Relaxed structures: FeCr2S4

Hydrostatic pressure was applied to FeCr2S4. The atoms and the lattice relaxed at each pressure.

FeCr2S4 (Fd-3m), at 2 GPa, spin-polarized, relaxed in PBE (VASP):
{"group": "Fd-3m", "origin": 2, "cell": {"a": 9.822}, "sites": [["Cr", "16d", 0, 0, 0.5], ["Fe", "8a", 0.125, 0.125, 0.125], ["S", "32e", 0.0077, 0.0077, 0.7423]]}

FeCr2S4 (Fd-3m), at 4 GPa, spin-polarized, relaxed in PBE (VASP):
{"group": "Fd-3m", "origin": 2, "cell": {"a": 9.746}, "sites": [["Cr", "16d", 0, 0, 0.5], ["Fe", "8a", 0.125, 0.125, 0.125], ["S", "32e", 0.0072, 0.0072, 0.7428]]}

FeCr2S4 (Fd-3m), at 8 GPa, spin-polarized, relaxed in PBE (VASP):
{"group": "Fd-3m", "origin": 2, "cell": {"a": 9.62}, "sites": [["Cr", "16d", 0, 0, 0.5], ["Fe", "8a", 0.125, 0.125, 0.125], ["S", "32e", 0.0066, 0.0066, 0.7434]]}
